Trigonal CaAuZn2 from first principles

This crystal was modelled from CaAgZn2 (R3m) by replacing Ag by Au.

The geometry is from r2SCAN (our DFT code, 500 eV cutoff) under symmetry constraints. Values from the hybrid HSE06 (our DFT code) follow a separate relaxation.

Computing times, on virtual CPUs of a shared AMD EPYC server
Method | k-points | One run
r2SCAN (our DFT code) | 9×9×9 | 55 s on 1 CPU
r2SCAN+SOC (our DFT code) | 9×9×9 | 2.7 min on 2 CPUs
MS0 (VASP) | 9×9×9 | not given
mBEEF (VASP) | 9×9×9 | not given
HSE06 (our DFT code) | 7×7×7 | 94 s on 2 CPUs
One run is the wall time to compute the 4-atom cell from scratch, at fixed geometry with those k-points, plus any analysis of its bands, orbitals and charges, which differs between methods.

The plasma energy is the unscreened one, from the bands' slopes on the Fermi surface, which was sampled on a fine grid of its own, and not on the k-mesh. It is not the plasmon's energy, which is shifted by transitions between bands. Among metals that have been measured, Drude fits to optical data mostly come within 10% of such values for simple and noble metals. They are up to about 40% lower for transition metals and their compounds, and lower still for strongly correlated ones. The mean over directions is a root mean square, and can be far from the value in any one direction: here the values in the basal plane and along c differ by a factor of up to 1.6. Spin-orbit coupling can matter with Au: in tests on metals with 5d elements, it lowered the plasma energy by 5% typically and 17% at most. The resistivity is only the part that phonons cause in a perfect, ordered crystal, by the Boltzmann equation with harmonic phonons and no thermal expansion. In tests, half of 74 compounds measured 1.1 to 2 times r2SCAN's value, or 1.2 to 2.1 times PBEsol's, in part from their defects. A quarter measured more, carbides often several times as much, and a few about a third less than was computed. Spin-orbit coupling is left out, and can matter with Au: in tests with Ta, W, Re, Ir and Pt, leaving it out put the resistivity 4 to 36% low. The mean over directions is the inverse of the mean conductivity, and is near a polycrystal's value. HSE06 tends to make a metal's bands too wide and its moments too large, so a GGA is often nearer to measurement.

The crystal is trigonal (R3m). Its primitive cell in fractional coordinates:
a, b, c = 4.424, 4.424, 5.636 Å; α, β, γ = 113.11°, 113.11°, 60°
Ca 0.0071 0.0071 0.0213
Zn 0.492 0.492 0.4759
Zn 0.205 0.205 0.615
Au 0.8064 0.8064 0.4193

Property | r2SCAN | HSE06
Formation energy (eV/atom) | −0.431 | −0.399
Volume per atom (Å³) | 21.29 | 22.04
Resistivity from phonons at 300 K (mean over directions), in μΩ cm | 27.0 | n/a
Drude plasma energy (mean over directions), in eV | 6.40 | n/a

It has no band gap in r2SCAN. It has none in HSE06 either. Local-orbital LDA in the program SIESTA disagrees on the volume per atom, giving 19.42 Å³.

At 0 K, r2SCAN finds no imaginary vibration in a supercell of 256 atoms.